Computed properties of ZrPdP (P-62m)

This crystal was built from ScPdP (P-62m) by replacing Sc by Zr.

r2SCAN: meta-GGA DFT (our DFT code), gave the structure
PBEsol: plane-wave DFT (our DFT code), relaxed for itself

Computing times, on virtual CPUs of a shared Intel Xeon server
Method | k-points | One run
r2SCAN (our DFT code) | 6×6×9 | 82 s on 1 CPU
PBEsol (our DFT code) | 6×6×9 | 72 s on 1 CPU
r2SCAN+rVV10 (our DFT code) | 6×6×9 | 88 s on 1 CPU
HISS (our DFT code) | 6×6×9 | 97 s on 8 CPUs
HSE06 (our DFT code) | 6×6×9 | 1.8 min on 8 CPUs
PBEsol+DMFT (w2dynamics) | 10×8×8 | not given
One run is the wall time to compute the 9-atom cell from scratch, at fixed geometry with those k-points, plus any analysis of its bands, orbitals and charges, which differs between methods. DMFT's k-points and times are for primitive cells, which can have fewer atoms, and one run covers its bands and all the iterations of its loop.

The formation energy's elemental references include orthorhombic P. The resistivity is only the part that phonons cause in a perfect, ordered crystal, by the Boltzmann equation with harmonic phonons and no thermal expansion. In tests, half of 74 compounds measured 1.1 to 2 times r2SCAN's value, or 1.2 to 2.1 times PBEsol's, in part from their defects. A quarter measured more, carbides often several times as much, and a few about a third less than was computed. With a mean free path under about 3 nm a real metal's resistivity begins to saturate. That is left out, and may be why PBEsol puts titanium's and vanadium's about 25% high. Vanadium's is 60% high in r2SCAN, which makes its coupling too strong. The mean over directions is the inverse of the mean conductivity, and is near a polycrystal's value.

{"space_group": "P-62m (No. 189)", "abc_angstrom": [6.534, 6.534, 3.905], "angles": [90, 90, 120], "sites": [["P", "1a", 0, 0, 0], ["P", "2d", 0.3333, 0.6667, 0.5], ["Zr", "3f", 0, 0.4014, 0], ["Pd", "3g", 0, 0.7347, 0.5]]}

At 0 K, r2SCAN finds no imaginary vibration in a supercell of 144 atoms.

Formation energy (eV/atom): r2SCAN gives −1.146, PBEsol gives −1.177
Volume per atom (Å³): r2SCAN gives 16.04, PBEsol gives 15.60
Resistivity from phonons at 300 K (mean over directions), in μΩ cm: PBEsol gives 108
Bulk modulus (GPa): PBEsol gives 180

It has no band gap in r2SCAN, and the states at the Fermi level are mainly Zr d. It has none in HISS or HSE06 either. VdW-DF2 in the program VASP disagrees on the volume per atom, giving 17.58 Å³. Dynamical mean-field theory (PBEsol+DMFT in w2dynamics; U = 5.1 eV and J = 0.7 eV on Pd d; a static U of 2 eV on P p) describes the paramagnet at 600 K. Such results depend on U and J, and some true Mott insulators stay metals. The paramagnet is a Fermi liquid. It has a mass enhancement of 1.0 and no large unscreened d moment.